Relaxed structures: BP

In BP, every P atom was replaced by N or As. Each began in the structure of BP, and the atoms and the lattice relaxed within its symmetry.

BAs (F-43m), held on the lattice of BP, relaxed in WC (GPAW):
{"group": "F-43m", "cell": {"a": 4.524}, "sites": [["As", "4c", 0.25, 0.25, 0.25], ["B", "4a", 0, 0, 0]]}
